Cubic HfTiIr4 from first principles

This crystal was modelled from ZrTiIr4 (F-43m; itself made from ZrCo2 by substitution) by replacing Zr by Hf.

How was it computed?
Structure relaxed by PBEsol in the program VASP. Relaxed separately: the machine-learned potential PET-MAD-S 1.6.

Computing times, on virtual CPUs of a shared server
Method | k-points | One run
PBEsol (VASP) | 9×9×9 | 54 s on 1 CPU
PET-MAD-S 1.6 | n/a | under 1 s on 1 CPU
One run is the wall time to compute the 6-atom cell from scratch, at fixed geometry with those k-points, plus any analysis of its bands, orbitals and charges, which differs between methods.

A machine-learned potential finds that this structure, once disturbed, distorts and gains at least 108 meV per atom. The density of states is a broadened average over interpolated bands, and can be 20% or more from the value at the Fermi level itself.

Where are the atoms?
data_HfTiIr4
_symmetry_space_group_name_H-M 'F-43m'
_symmetry_Int_Tables_number 216
_cell_length_a 7.263
_cell_length_b 7.263
_cell_length_c 7.263
_cell_angle_alpha 90
_cell_angle_beta 90
_cell_angle_gamma 90
loop_
_atom_site_label
_atom_site_fract_x
_atom_site_fract_y
_atom_site_fract_z
Ti1 0.25 0.25 0.25
Hf1 0 0 0
Ir1 0.1249 0.1249 0.6249

What is known of its stability?
At 0 K, PET-MAD-S 1.6 finds it unstable, with imaginary vibration at the zone centre (down to 108i cm⁻¹).

What does the calculation predict?
Property | PBEsol | PET-MAD-S 1.6
Formation energy (eV/atom) | −0.522 | −0.601
Volume per atom (Å³) | 15.96 | 16.25
Density of states at E_F (states/eV per atom) | 1.05 | n/a

It has no band gap in PBEsol, and the states at the Fermi level are mainly Ir d and Ti d.